Nb5MoPt4 (P4/mmm)

Nb5MoPt4 was built from Nb5MoRu4 (P4/mmm) by replacing Ru by Pt.

Structure relaxed by r2SCAN in the program VASP. Also run on that structure: the hybrid HSE06 (VASP). Relaxed separately: PBEsol (Quantum ESPRESSO) and the machine-learned potential SevenNet-l3i5.

Computing times, on virtual CPUs of a shared Intel Xeon server
Method | k-points | One run
r2SCAN (VASP) | 10×10×2 | not given
r2SCAN (GPAW) | 10×10×2 | 2.4 min on 8 CPUs
PBEsol (Quantum ESPRESSO) | 10×10×2 | not given
SCAN (VASP) | 10×10×2 | not given
HSE06 (VASP) | 10×10×2 | not given
SevenNet-l3i5 | n/a | under 1 s on 1 CPU
One run is the wall time to compute the 10-atom cell from scratch, at fixed geometry with those k-points, plus any analysis of its bands, orbitals and charges, which differs between methods. HSE06 (VASP) takes its exact exchange from every second k-point along each axis.

A machine-learned potential finds that this structure, once disturbed, distorts and gains at least 120 meV per atom. HSE06 tends to make a metal's bands too wide and its moments too large, so a GGA is often nearer to measurement. The density of states is a broadened average over interpolated bands, and can be 20% or more from the value at the Fermi level itself.

data_Nb5MoPt4
_symmetry_space_group_name_H-M 'P4/mmm'
_symmetry_Int_Tables_number 123
_cell_length_a 3.437
_cell_length_b 3.437
_cell_length_c 14.197
_cell_angle_alpha 90
_cell_angle_beta 90
_cell_angle_gamma 90
loop_
_atom_site_label
_atom_site_fract_x
_atom_site_fract_y
_atom_site_fract_z
Nb1 0 0 0
Nb2 0 0 0.1952
Nb3 0 0 0.3972
Mo1 0.5 0.5 0.5
Pt1 0.5 0.5 0.0974
Pt2 0.5 0.5 0.2919

Property | r2SCAN | HSE06 | PBEsol | SevenNet-l3i5
Formation energy (eV/atom) | −0.424 | n/a | −0.379 | −0.462
Volume per atom (Å³) | 16.77 | n/a | 16.38 | 17.09
Density of states at E_F (states/eV per atom) | 0.94 | 0.65 | 1.00 | n/a

It has no band gap in r2SCAN, and the states at the Fermi level are mainly Nb d and Pt d. It has none in HSE06 either.

At 0 K, SevenNet-l3i5 finds almost no stiffness against one strain.